Crystal record: W2MoAl (Ama2)

The starting structure is a calculated one from the Open Quantum Materials Database.

Method
r2SCAN: meta-GGA DFT, gave the structure
HSE06: hybrid DFT, relaxed for itself

Computing times, on virtual CPUs of a shared AMD EPYC server
Method | k-points | One run
r2SCAN | 8×8×8 | 2.1 min on 1 CPU
r2SCAN+SOC | 8×8×8 | 2.5 min on 2 CPUs
HSE06 | 7×7×7 | 87 s on 6 CPUs
HSE12+SOC | 7×7×7 | 4.7 min on 16 CPUs
One run is the wall time to compute the 8-atom cell from scratch, at fixed geometry with those k-points, plus any analysis of its bands, orbitals and charges, which differs between methods.

The resistivity is only the part that phonons cause in a perfect, ordered crystal, by the Boltzmann equation with harmonic phonons and no thermal expansion. In tests, half of 74 compounds measured 1.1 to 2 times r2SCAN's value, or 1.2 to 2.1 times PBEsol's, in part from their defects. A quarter measured more, carbides often several times as much, and a few about a third less than was computed. Spin-orbit coupling is left out, and can matter with W: in tests with Ta, W, Re, Ir and Pt, leaving it out put the resistivity 4 to 36% low. The mean over directions is the inverse of the mean conductivity, and is near a polycrystal's value. HSE06 tends to make a metal's bands too wide and its moments too large, so a GGA is often nearer to measurement.

Structure
The crystal is orthorhombic (Ama2). Its primitive cell in JSON:
{"lattice_angstrom": [[4.9836, 0.0, 0.0], [0.0, 3.5021, 3.502], [0.0, -3.5021, 3.502]], "species": ["Al", "Al", "Mo", "Mo", "W", "W", "W", "W"], "fractional": [[0.25, 0.0022, 0.4989], [0.75, 0.4989, 0.0022], [0.25, 0.5019, 0.2506], [0.75, 0.2506, 0.5019], [0.0, 0.9992, 0.9992], [0.5, 0.9992, 0.9992], [0.25, 0.5021, 0.7509], [0.75, 0.7509, 0.5021]]}

Properties
Property | r2SCAN | HSE06
Formation energy (eV/atom) | −0.143 | −0.122
Volume per atom (Å³) | 15.28 | 15.14
Resistivity from phonons at 300 K (mean over directions), in μΩ cm | 24 | n/a

It has no band gap in r2SCAN, and the states at the Fermi level are mainly W d and Mo d. It has none in HSE06 or HSE12+SOC either.

Stability
At 0 K, r2SCAN finds no imaginary vibration in a supercell of 64 atoms.